Crystal record: Be8ErV4 (I4/mmm)

The starting structure is that of LuFe4Al8 (I4/mmm), with Lu replaced by Er, Fe replaced by V, and Al replaced by Be.

VASP relaxed the atoms and the lattice in PBE, with PBE PAW potentials (Be, V_pv, Er_3), a 520 eV cutoff, Gaussian smearing of 0.1 eV and 7×7×7 k-points along the computed cell's own vectors. The spins are collinear and spin–orbit coupling is left out, so no moment has an orbital part. An atom's moment is the part within a sphere round it, so the atoms' moments needn't add up to the cell's.

Computing times, on virtual CPUs of a shared Intel Xeon server
Method | k-points | Work | Runs | Total CPU time
PBE (VASP) | 7×7×7 | 1 cell of 13 atoms, relaxed | 7 | 2.9 h
A total includes any relaxation, mostly from another method's geometry, and further runs for band edges, spin states, other properties or references, whose cells and meshes can differ.

The 4f electrons of Er are frozen in the core, as in Er³⁺, so no computed moment includes theirs. By Hund's rules the free ion has 9 μB, from spin and orbit together, and a crystal's field can lower that. The PBE formation energy is against the pure elements, each relaxed by the same method, and has no fitted corrections. In a test on known compounds, such values lay typically 0.05 eV per atom from measured enthalpies, and over 0.18 in one case of ten.

The crystal is tetragonal (I4/mmm). Its 13-atom cell in POSCAR format:
Be8ErV4
1.0
-4.329 4.329 2.1397
4.329 -4.329 2.1397
4.329 4.329 -2.1397
Be V Er
8 4 1
Direct
0.6624 0 0.6624
0.5 0.7609 0.2609
0.7609 0.5 0.2609
0.2391 0.5 0.7391
0.5 0.2391 0.7391
0.3376 0 0.3376
0 0.6624 0.6624
0 0.3376 0.3376
0.5 0 0
0 0 0.5
0.5 0.5 0.5
0 0.5 0
0 0 0

Spin moments in μB, without the 4f electrons of Er, in the same order of atoms:
PBE: 0.00 0.00 0.00 0.00 0.00 0.00 0.00 0.00 0.00 0.00 0.00 0.00 0.00

Property | Method and value
Net spin moment of the 13-atom cell, without the 4f electrons of Er | PBE gives 0.00 μB
Formation energy | PBE gives 0.160 eV/atom
Volume | PBE gives 12.34 Å³ per atom

In PBE the state given has no atom with a moment of 0.1 μB or more, and no gap or one of under 0.1 eV. Its spins started with sizes of 2.5 μB on V. The crystal was first relaxed from a start with parallel spins, and two other patterns of signs were then tried at that geometry. Both ended with much the same moments as the first. An order that wasn't tried may lie lower. The relaxation kept the symmetry of the atoms and their starting spins. Any distortions of under 0.02 Å were then averaged out.

As the formation energy is positive, the crystal is unstable against its elements in this method.